Relaxed structures: In3Ga2PSb4

Films of In3Ga2PSb4 with (11-20) faces were cut to different thicknesses. Each has the bulk's composition, and bare surfaces. Indices refer to the conventional cell of the ordered crystal (R3m). The in-plane lattice was held at the bulk's, and all atoms relaxed.

In3Ga2PSb4 (R3m), relaxed in r2SCAN:
{"group": "R3m", "cell": {"a": 4.432, "c": 54.528}, "sites": [["Ga", "3a", 0, 0, 0.5956], ["Ga", "3a", 0, 0, 0.8026], ["In", "3a", 0, 0, 0.2042], ["In", "3a", 0, 0, 0.4018], ["In", "3a", 0, 0, 0.9971], ["P", "3a", 0, 0, 0.251], ["Sb", "3a", 0, 0, 0.0487], ["Sb", "3a", 0, 0, 0.4536], ["Sb", "3a", 0, 0, 0.6443], ["Sb", "3a", 0, 0, 0.8511]]}

In3Ga2PSb4 (R3m), relaxed in PBEsol:
{"group": "R3m", "cell": {"a": 4.408, "c": 54.272}, "sites": [["Ga", "3a", 0, 0, 0.5952], ["Ga", "3a", 0, 0, 0.8026], ["In", "3a", 0, 0, 0.2044], ["In", "3a", 0, 0, 0.4018], ["In", "3a", 0, 0, 0.997], ["P", "3a", 0, 0, 0.2513], ["Sb", "3a", 0, 0, 0.0487], ["Sb", "3a", 0, 0, 0.4536], ["Sb", "3a", 0, 0, 0.6441], ["Sb", "3a", 0, 0, 0.8511]]}

The (11-20) surface of In3Ga2PSb4 (R3m), 4.4 Å film, relaxed in r2SCAN:
20
Lattice="18.3558 -0.0018 0 -1.0693 7.6012 0 0 0 15.204" pbc="T T F"
Sb 15.317 3.276 6.021
Sb 7.776 4.613 6.057
Sb 0.341 6.567 6.093
Sb 11.891 0.063 6.259
P 4.415 1.689 6.853
In 17.756 4.137 7.187
Ga 10.029 5.33 7.249
In 14.39 0.926 7.302
Ga 2.606 7.111 7.336
In 6.768 2.384 7.45
In 6.233 6.185 7.754
Ga 3.14 3.31 7.867
In 13.856 4.727 7.902
In 18.291 0.337 8.017
Ga 10.563 1.529 7.955
P 3.88 5.489 8.351
Sb 11.357 3.864 8.945
Sb 8.31 0.813 9.147
Sb 0.876 2.766 9.111
Sb 14.782 7.077 9.183

The (11-20) surface of In3Ga2PSb4 (R3m), 4.4 Å film, relaxed in PBEsol:
20
Lattice="18.2687 0.0001 0 -1.0634 7.5598 0 0 0 15.204" pbc="T T F"
Sb 15.253 3.255 6.025
Sb 7.734 4.608 6.06
Sb 0.345 6.513 6.085
Sb 11.845 0.056 6.251
P 4.391 1.68 6.806
In 17.672 4.11 7.209
In 14.318 0.93 7.318
Ga 9.979 5.305 7.268
Ga 2.595 7.069 7.34
In 6.727 2.383 7.44
In 6.195 6.163 7.764
Ga 10.51 1.525 7.936
Ga 3.127 3.289 7.864
In 13.786 4.709 7.886
In 18.204 0.331 7.995
P 3.859 5.46 8.398
Sb 11.314 3.836 8.953
Sb 8.266 0.828 9.144
Sb 0.877 2.733 9.119
Sb 14.722 7.035 9.179

The (11-20) surface of In3Ga2PSb4 (R3m), 6.6 Å film, relaxed in r2SCAN:
30
Lattice="18.3558 -0.0018 0 -1.0693 7.6012 0 0 0 17.408" pbc="T T F"
Sb 15.099 3.515 6.075
Sb 7.445 5.002 6.121
Sb 0.38 6.626 6.102
Sb 11.687 0.308 6.295
P 4.237 1.765 6.661
In 14.41 0.9 6.828
In -0.56 4.056 6.763
In 6.672 2.422 6.889
Ga 9.922 5.432 6.96
Ga 2.763 7.066 7.156
Sb 8.252 0.965 8.704
Ga 10.92 1.249 8.704
Sb 0.869 2.598 8.704
Ga 3.532 2.86 8.704
Sb 11.305 3.945 8.704
In 14.196 4.279 8.704
P 3.836 5.538 8.704
In 6.435 5.84 8.704
Sb 14.884 7.046 8.704
In -0.607 7.393 8.704
Ga 2.763 7.066 10.252
Ga 9.922 5.432 10.448
In 6.672 2.422 10.519
In 14.41 0.9 10.58
In -0.56 4.056 10.645
P 4.237 1.765 10.747
Sb 11.687 0.308 11.113
Sb 15.099 3.515 11.333
Sb 7.445 5.002 11.287
Sb 0.38 6.626 11.306

The (11-20) surface of In3Ga2PSb4 (R3m), 6.6 Å film, relaxed in PBEsol:
30
Lattice="18.2687 0.0001 0 -1.0634 7.5598 0 0 0 17.408" pbc="T T F"
Sb 15.019 3.51 6.086
Sb 7.401 4.99 6.128
Sb 0.378 6.601 6.104
Sb 11.634 0.311 6.297
P 4.2 1.755 6.657
In -0.567 4.048 6.792
In 14.346 0.904 6.859
In 6.628 2.42 6.913
Ga 9.87 5.404 6.982
Ga 2.75 7.02 7.178
Sb 8.218 0.96 8.704
Ga 10.888 1.221 8.704
Sb 0.87 2.58 8.704
Ga 3.532 2.85 8.704
Sb 11.254 3.91 8.704
In 14.132 4.234 8.704
P 3.824 5.482 8.704
In 6.411 5.798 8.704
Sb 14.832 6.993 8.704
In -0.576 7.335 8.704
Ga 2.75 7.02 10.23
Ga 9.87 5.404 10.426
In 14.346 0.904 10.549
In 6.628 2.42 10.495
In -0.567 4.048 10.616
P 4.2 1.755 10.751
Sb 11.634 0.311 11.111
Sb 15.019 3.51 11.322
Sb 7.401 4.99 11.28
Sb 0.378 6.601 11.304

The (11-20) surface of In3Ga2PSb4 (R3m), 8.8 Å film, relaxed in r2SCAN:
40
Lattice="18.3558 -0.0018 0 -1.0693 7.6012 0 0 0 19.6119" pbc="T T F"
Sb 15.185 3.498 5.934
Sb 7.474 4.942 6.011
Sb 0.424 6.63 6.027
Sb 11.601 0.337 6.3
In -0.546 4.119 6.85
In 14.295 1.004 6.899
P 4.245 1.765 6.866
Ga 9.875 5.463 7.026
In 6.669 2.474 7.07
Ga 2.682 7.074 7.348
In 14.142 4.401 8.423
In -0.823 7.535 8.42
In 6.372 5.902 8.468
Ga 10.828 1.347 8.653
Sb 11.307 4.004 8.723
Sb 14.73 7.142 8.75
Sb 8.192 0.983 8.841
Sb 0.837 2.661 8.805
Ga 3.494 2.951 8.794
P 3.817 5.564 8.794
P 4.352 1.763 10.818
Sb 7.657 4.784 10.771
Sb 0.302 6.462 10.807
Ga 2.959 6.751 10.818
Sb 11.841 0.203 10.889
Sb 15.265 3.341 10.862
Ga 10.293 5.148 10.959
In 6.906 2.101 11.144
In 14.676 0.601 11.189
In -0.288 3.734 11.192
Ga 3.217 3.273 12.264
In 6.134 6.275 12.542
Ga 10.41 1.663 12.586
In 13.76 4.805 12.713
P 3.711 5.566 12.745
In -0.012 0.319 12.762
Sb 11.066 4.138 13.312
Sb 8.008 1.141 13.601
Sb 0.959 2.83 13.585
Sb 14.65 7.299 13.678

The (11-20) surface of In3Ga2PSb4 (R3m), 8.8 Å film, relaxed in PBEsol:
40
Lattice="18.2687 0.0001 0 -1.0634 7.5598 0 0 0 19.6119" pbc="T T F"
Sb 15.124 3.484 5.942
Sb 7.439 4.914 6.016
Sb 0.421 6.602 6.031
Sb 11.543 0.336 6.308
In 14.219 1.016 6.937
P 4.215 1.754 6.877
In -0.546 4.112 6.892
In 6.631 2.47 7.113
Ga 9.823 5.433 7.056
Ga 2.659 7.03 7.38
In 14.079 4.378 8.416
In -0.822 7.494 8.412
In 6.341 5.865 8.459
Ga 10.786 1.331 8.659
Sb 11.263 3.974 8.733
Sb 0.836 2.647 8.829
Ga 3.487 2.944 8.808
P 3.804 5.516 8.807
Sb 14.66 7.106 8.77
Sb 8.158 0.973 8.865
Sb 7.626 4.752 10.747
P 4.336 1.736 10.805
Sb 15.191 3.326 10.842
Sb 0.304 6.427 10.782
Ga 2.955 6.724 10.804
Sb 11.795 0.194 10.879
Ga 10.255 5.11 10.953
In 14.611 0.598 11.196
In 6.873 2.085 11.153
In -0.291 3.714 11.2
Ga 3.191 3.25 12.232
In 6.099 6.25 12.499
Ga 10.355 1.653 12.556
In -0.014 0.332 12.72
In 13.687 4.796 12.675
P 3.683 5.534 12.735
Sb 11.011 4.116 13.304
Sb 7.971 1.134 13.596
Sb 0.952 2.822 13.581
Sb 14.592 7.264 13.67
